Relaxed structures: Pb5SeTe4

In Pb5SeTe4, one Pb atom in 15 (next to 4 Se and 2 Te) was replaced by Ga or Ag. All runs used one cell of 30 atoms, in which the atoms and the lattice relaxed.

Pb5SeTe4 (Fmmm), relaxed in PBE (VASP):
{"group": "Fmmm", "cell": {"a": 6.443, "b": 6.533, "c": 32.648}, "sites": [["Pb", "4a", 0, 0, 0], ["Pb", "8i", 0, 0, 0.2008], ["Pb", "8i", 0, 0, 0.4043], ["Se", "4b", 0, 0, 0.5], ["Te", "8i", 0, 0, 0.0995], ["Te", "8i", 0, 0, 0.3014]]}

Ga substituting for Pb (next to 4 Se and 2 Te) in Pb5SeTe4 (Fmmm), 1 in 15, relaxed in PBE (VASP):
{"group": "Fmmm", "cell": {"a": 6.434, "b": 19.614, "c": 32.358}, "sites": [["Ga", "4a", 0, 0, 0], ["Pb", "8h", 0, 0.1689, 0.5], ["Pb", "8i", 0, 0, 0.1999], ["Pb", "8i", 0, 0, 0.4077], ["Pb", "16m", 0, 0.1668, 0.2989], ["Pb", "16m", 0, 0.1675, 0.0944], ["Se", "4b", 0, 0, 0.5], ["Se", "8h", 0, 0.1697, 0], ["Te", "8i", 0, 0, 0.0934], ["Te", "8i", 0, 0, 0.3008], ["Te", "16m", 0, 0.1663, 0.4001], ["Te", "16m", 0, 0.1665, 0.1979]]}

Ag substituting for Pb (next to 4 Se and 2 Te) in Pb5SeTe4 (Fmmm), 1 in 15, spin-polarized, relaxed in PBE (VASP):
{"group": "Fmmm", "cell": {"a": 6.428, "b": 19.717, "c": 32.354}, "sites": [["Ag", "4a", 0, 0, 0], ["Pb", "8h", 0, 0.1713, 0.5], ["Pb", "8i", 0, 0, 0.202], ["Pb", "8i", 0, 0, 0.4089], ["Pb", "16m", 0, 0.167, 0.0935], ["Pb", "16m", 0, 0.1678, 0.2992], ["Se", "4b", 0, 0, 0.5], ["Se", "8h", 0, 0.1763, 0], ["Te", "8i", 0, 0, 0.0853], ["Te", "8i", 0, 0, 0.3004], ["Te", "16m", 0, 0.1658, 0.1979], ["Te", "16m", 0, 0.1662, 0.3999]]}
